Hf4S6SeTe (P3m1)

This crystal was derived from Pt4S6SeTe (P3m1; itself made from PtS2 by substitution) by replacing Pt by Hf.

Method
r2SCAN+rVV10: meta-GGA DFT (VASP), gave the structure
rev-vdW-DF2: plane-wave DFT (VASP), relaxed for itself

Computing times, on virtual CPUs of a shared Intel Xeon server
Method | k-points | One run
r2SCAN+rVV10 (VASP) | 11×11×2 | 4 min on 12 CPUs
rev-vdW-DF2 (VASP) | 11×11×2 | 3.4 min on 16 CPUs
MS-B86bl (VASP) | 11×11×2 | 5.8 min on 2 CPUs
LAK (VASP) | 11×11×2 | 49 min on 2 CPUs
HSE06 (VASP) | 10×10×2 | 25 min on 16 CPUs
One run is the wall time to compute the 12-atom cell from scratch, at fixed geometry with those k-points, plus any analysis of its bands, orbitals and charges, which differs between methods. HSE06 (VASP) takes its exact exchange from every second k-point along each axis.

The formation energy's elemental references include the S8 molecule. The density of states is a broadened average over interpolated bands, and can be 20% or more from the value at the Fermi level itself.

Properties
Property | r2SCAN+rVV10 | rev-vdW-DF2
Formation energy (eV/atom) | −1.719 | −1.560
Volume per atom (Å³) | 23.60 | 23.20
Density of states within 0.4 eV of E_F (states/eV per atom) | 0.19 | 0.20

It has no band gap in r2SCAN+rVV10, and the states at the Fermi level are mainly Hf d. It has none in HSE06 either.

Structure
data_Hf4S6SeTe
_symmetry_space_group_name_H-M 'P3m1'
_symmetry_Int_Tables_number 156
_cell_length_a 3.675
_cell_length_b 3.675
_cell_length_c 24.208
_cell_angle_alpha 90
_cell_angle_beta 90
_cell_angle_gamma 120
loop_
_atom_site_label
_atom_site_fract_x
_atom_site_fract_y
_atom_site_fract_z
S1 0.6667 0.3333 0.2012
S2 0.6667 0.3333 0.4422
S3 0.3333 0.6667 0.318
S4 0.6667 0.3333 0.6831
S5 0.3333 0.6667 0.5589
S6 0.6667 0.3333 0.9329
Se1 0.3333 0.6667 0.8069
Te1 0.3333 0.6667 0.0679
Hf1 0 0 0.9883
Hf2 0 0 0.2598
Hf3 0 0 0.5005
Hf4 0 0 0.7403